Computed properties of ScCuNiGe2 (I-4m2)

ScCuNiGe2 was derived from YCuNiGe2 (I-4m2) by replacing Y by Sc.

How was it computed?
We optimised the atoms and lattice with plane-wave PBEsol in VASP, keeping the symmetry. For comparison we relaxed it with the machine-learned potential MACE-MPA-0.

Computing times, on virtual CPUs of a shared AMD EPYC server
Method | k-points | One run
PBEsol (VASP) | 9×9×9 | 1.8 min on 2 CPUs
MACE-MPA-0 | n/a | under 1 s on 1 CPU
One run is the wall time to compute the 5-atom cell from scratch, at fixed geometry with those k-points, plus any analysis of its bands, orbitals and charges, which differs between methods.

The properties listed below are for a state with no moment on Ni. Optical values are for the mean permittivity over polarisations, from direct transitions, broadened by 0.1 eV or more, and lack excitons, local fields and phonons. They have a k-mesh of their own (16×16×16), which can leave them a few per cent off. Free electrons have Gaussian fillings of 0.2 eV here, and an assumed damping of 0.1 eV. In tests on known metals, the reflectance of orange or red light was typically 5 points off, but up to 30 in coloured ones such as copper and gold. In tests on known crystals, the index and extinction at 193 nm were typically 0.1 off, and at times 0.6. The density of states is a broadened average over interpolated bands, and can be 20% or more from the value at the Fermi level itself.

What does the calculation predict?
Property | Method and value
Formation energy (eV/atom) | PBEsol gives −0.534, MACE-MPA-0 gives −0.496
Volume per atom (Å³) | PBEsol gives 14.97, MACE-MPA-0 gives 15.53
Reflectance at 589 nm (%) | PBEsol gives 47.5
Refractive index at 589 nm | PBEsol gives 2.78
Extinction coefficient at 193 nm | PBEsol gives 2.38
Bulk modulus (GPa) | MACE-MPA-0 gives 119
Density of states at E_F (states/eV per atom) | PBEsol gives 0.42

It has no band gap in PBEsol, and the states at the Fermi level are mainly Ni d and Sc d.

What is known of its stability?
At 0 K, MACE-MPA-0 finds no imaginary vibration in a supercell of 40 atoms.

Where are the atoms?
The crystal is tetragonal (I-4m2). Its primitive cell in fractional coordinates:
a, b, c = 3.841, 3.841, 5.754 Å; α, β, γ = 109.5°, 109.5°, 90°
Ni 0.25 0.75 0.5
Cu 0.75 0.25 0.5
Ge 0.6176 0.6176 0.2352
Ge 0.3824 0.3824 0.7648
Sc 0 0 0